Crystal record: SnPb3Si (R3m)

This crystal was modelled from SnGe3Si (R3m; itself made from Ge by substitution) by replacing Ge by Pb.

We optimised the atoms and lattice with plane-wave LDA in VASP, keeping the symmetry. For comparison we relaxed it with the machine-learned potential PET-MAD-S 1.6.

Computing times, on virtual CPUs of a shared server
Method | k-points | One run
LDA (VASP) | 8×8×8 | 3.8 min on 8 CPUs
LAK (VASP) | 8×8×8 | 43 min on 12 CPUs
PET-MAD-S 1.6 | n/a | under 1 s on 1 CPU
One run is the wall time to compute the 10-atom cell from scratch, at fixed geometry with those k-points, plus any analysis of its bands, orbitals and charges, which differs between methods.

A machine-learned potential finds that this structure, once disturbed, distorts and gains at least 11 meV per atom. The density of states is a broadened average over interpolated bands, and can be 20% or more from the value at the Fermi level itself.

The crystal is trigonal, R3m (No. 160, hexagonal axes), with a = 4.556 Å, c = 57.032 Å. Its sites are Si 3a (0, 0, 0.3997), 3a (0, 0, 0.2004); Pb 3a (0, 0, 0.3531), 3a (0, 0, 0.7468), 3a (0, 0, 0.7988), 3a (0, 0, 0.1540), 3a (0, 0, 0.5475), 3a (0, 0, 0.9505); Sn 3a (0, 0, 0.0008), 3a (0, 0, 0.5983).

Formation energy (eV/atom): LDA gives 0.335, PET-MAD-S 1.6 gives 0.292
Volume per atom (Å³): LDA gives 34.17, PET-MAD-S 1.6 gives 35.74
Bulk modulus (GPa): PET-MAD-S 1.6 gives 39
Density of states at E_F (states/eV per atom): LDA gives 0.20

It has no band gap in LDA, and the states at the Fermi level are mainly Pb p and Sn p.

At 0 K, PET-MAD-S 1.6 finds a vibration that is very soft or unstable. In LDA it is unstable against its elements.